Relaxed structures: W2GeSi3

In W2GeSi3, every W atom was replaced by Mo or Ta. Each began in the structure of W2GeSi3, and the atoms and the lattice relaxed within its symmetry.

Mo2GeSi3 (P4mm), relaxed in PBE (VASP):
{"group": "P4mm", "cell": {"a": 3.247, "c": 7.988}, "sites": [["Ge", "1a", 0, 0, 0.3365], ["Mo", "1a", 0, 0, 0.9974], ["Mo", "1b", 0.5, 0.5, 0.5074], ["Si", "1a", 0, 0, 0.6688], ["Si", "1b", 0.5, 0.5, 0.1562], ["Si", "1b", 0.5, 0.5, 0.8337]]}

Ta2GeSi3 (P4mm), relaxed in PBE (VASP):
{"group": "P4mm", "cell": {"a": 3.314, "c": 8.31}, "sites": [["Ge", "1a", 0, 0, 0.3323], ["Si", "1a", 0, 0, 0.6721], ["Si", "1b", 0.5, 0.5, 0.1596], ["Si", "1b", 0.5, 0.5, 0.8322], ["Ta", "1a", 0, 0, 0.9977], ["Ta", "1b", 0.5, 0.5, 0.5061]]}

Ta2GeSi3 (P4mm), held on the lattice of W2GeSi3, relaxed in PBEsol (our DFT code):
{"group": "P4mm", "cell": {"a": 3.228, "c": 7.913}, "sites": [["Ge", "1a", 0, 0, 0.3321], ["Si", "1a", 0, 0, 0.6713], ["Si", "1b", 0.5, 0.5, 0.1627], ["Si", "1b", 0.5, 0.5, 0.8321], ["Ta", "1a", 0, 0, 0.9983], ["Ta", "1b", 0.5, 0.5, 0.5036]]}

Ta2GeSi3 (P4mm), held on the lattice of W2GeSi3, relaxed in PBE (VASP):
{"group": "P4mm", "cell": {"a": 3.255, "c": 7.974}, "sites": [["Ge", "1a", 0, 0, 0.3319], ["Si", "1a", 0, 0, 0.6718], ["Si", "1b", 0.5, 0.5, 0.1618], ["Si", "1b", 0.5, 0.5, 0.832], ["Ta", "1a", 0, 0, 0.998], ["Ta", "1b", 0.5, 0.5, 0.5044]]}
